Crystal record: Na2ScAsS4 (P2/m)

This crystal was built from Na2ScSbSe4 (P2/m) by replacing Se by S, then replacing Sb by As.

Method
We optimised the atoms and lattice with plane-wave r2SCAN in our DFT code, keeping the symmetry. For comparison we relaxed it with the hybrid HSE06 (our DFT code) and PBEsol (our DFT code).

Computing times, on virtual CPUs of a shared AMD EPYC server
Method | k-points | One run
r2SCAN (our DFT code) | 4×7×4 | 39 s on 1 CPU
PBEsol (our DFT code) | 4×7×4 | 24 s on 1 CPU
r2SCAN+D3(BJ)-ATM (our DFT code) | 4×7×4 | 21 s on 1 CPU
RS-DDH (VASP) | 2×4×2 | not given
HSE06 (our DFT code) | 3×4×3 | 68 s on 1 CPU
One run is the wall time to compute the 8-atom cell from scratch, at fixed geometry with those k-points, plus any analysis of its bands, orbitals and charges, which differs between methods. One run of RS-DDH (VASP) leaves out the run for its permittivity. Semilocal runs correct the energies, forces and stresses of HSE06 (our DFT code) for a coarse k-mesh, and a single run's time leaves them out.

The formation energy's elemental references include the S8 molecule. The HSE06 k-mesh is coarse, which can put its gap about 0.05 eV off.

Structure
{"space_group": "P2/m (No. 10)", "abc_angstrom": [6.541, 3.751, 6.904], "angles": [90, 108.19, 90], "sites": [["Na", "1a", 0, 0, 0], ["Na", "1e", 0.5, 0.5, 0], ["Sc", "1f", 0, 0.5, 0.5], ["S", "2m", 0.24, 0, 0.7157], ["S", "2n", 0.2613, 0.5, 0.2841], ["As", "1g", 0.5, 0, 0.5]]}

Stability
At 0 K, r2SCAN finds it unstable, with imaginary vibration at the zone centre (down to 96i cm⁻¹).

Properties
Property | Method and value
Band gap (eV) | r2SCAN gives 1.80, HSE06 gives 2.16, PBEsol gives 1.51
Formation energy (eV/atom) | r2SCAN gives −1.333, HSE06 gives −1.249, PBEsol gives −1.195
Volume per atom (Å³) | r2SCAN gives 20.11, HSE06 gives 20.08, PBEsol gives 19.71
Bulk modulus (GPa) | HSE06 gives 55, PBEsol gives 55
Harmonic-mean electron mass (m_e) | r2SCAN gives 0.309, HSE06 gives 0.289, PBEsol gives 0.281
Harmonic-mean hole mass (m_e) | r2SCAN gives 0.45, HSE06 gives 0.43, PBEsol gives 0.41

In r2SCAN the gap is indirect; the valence edge is mainly S p.